Relaxed structures: RuPtGeSi

One point defect at a time was put into RuPtGeSi: Si vacancy; Ru vacancy. The perfect cell has 32 atoms. Its lattice was held, and the atoms relaxed.

RuPtGeSi (P21), relaxed in PBE (GPAW):
{"group": "P2_1", "cell": {"a": 4.813, "b": 4.851, "c": 4.944, "beta": 92.88}, "sites": [["Ge", "2a", 0.3363, 0.1577, 0.93], ["Pt", "2a", 0.3408, 0.3477, 0.4285], ["Ru", "2a", 0.1519, 0.6569, 0.8843], ["Si", "2a", 0.1538, 0.8377, 0.4012]]}

A neutral Si vacancy in RuPtGeSi (P21), 32-atom cell, relaxed in PBE (GPAW):
31
Lattice="4.8193 4.8511 4.6893 -4.8193 4.8511 -4.6893 -5.0648 -4.8511 4.934" pbc="T T T"
Ru -5.499 4.194 -3.903
Pt -1.853 3.155 -1.703
Ge -4.489 4.113 -1.511
Si -1.961 0.796 -0.72
Si -2.021 5.667 -0.693
Ru -4.212 1.74 -0.635
Si -7.047 0.893 -0.514
Ru -5.348 4.157 0.833
Ru -0.78 4.202 0.773
Si -3.008 3.264 0.851
Ge -5.498 1.739 1.611
Ge -0.291 1.753 1.559
Ge -0.391 6.565 1.663
Pt -3.26 0.514 1.808
Pt -2.958 5.669 1.833
Pt -7.916 0.613 1.864
Pt -2.059 2.758 3.085
Pt 2.885 3.083 3.067
Ge 0.352 4.098 3.066
Pt -2.117 -1.718 3.269
Ge -4.663 4.078 3.332
Ge -4.501 -0.778 3.662
Ru 0.53 1.755 4.093
Ru -4.556 -3.225 4.165
Si -2.187 0.609 4.234
Ru -4.469 1.765 4.318
Ru -0.801 4.197 5.265
Si 1.906 3.21 5.454
Si -2.981 3.173 5.569
Ge -0.553 1.713 6.37
Pt -3.008 0.652 6.563

A neutral Ru vacancy in RuPtGeSi (P21), 32-atom cell, relaxed in PBE (GPAW):
31
Lattice="4.8193 4.8511 4.6893 -4.8193 4.8511 -4.6893 -5.0648 -4.8511 4.934" pbc="T T T"
Pt -2.004 3.063 -1.567
Ge -4.546 4.089 -1.473
Si -1.969 0.761 -0.695
Si -1.853 5.696 -0.657
Si -6.939 0.758 -0.557
Ru -4.409 1.712 -0.552
Ru -0.553 4.126 0.745
Ru -0.556 8.936 0.669
Si -2.953 3.236 0.789
Ru -5.547 4.225 0.811
Ru -5.558 -0.749 0.88
Ge -0.428 1.669 1.523
Pt -2.921 5.598 1.582
Ge -0.394 6.552 1.645
Pt -2.88 0.706 1.663
Ge -5.376 1.691 1.779
Pt -7.981 0.668 2.056
Pt -2.164 -1.702 3.202
Pt -2.022 3.054 3.16
Pt 2.628 3.112 3.153
Ge -4.647 -0.754 3.319
Ge -4.634 4.096 3.262
Ge 0.291 4.13 3.275
Si -2.19 0.754 4.135
Ru -4.395 -3.188 4.184
Ru -4.433 1.712 4.176
Si 1.788 3.179 5.496
Si -3.098 -1.644 5.649
Si -3.054 3.2 5.625
Ge -0.458 1.719 6.329
Pt -3.068 0.7 6.584
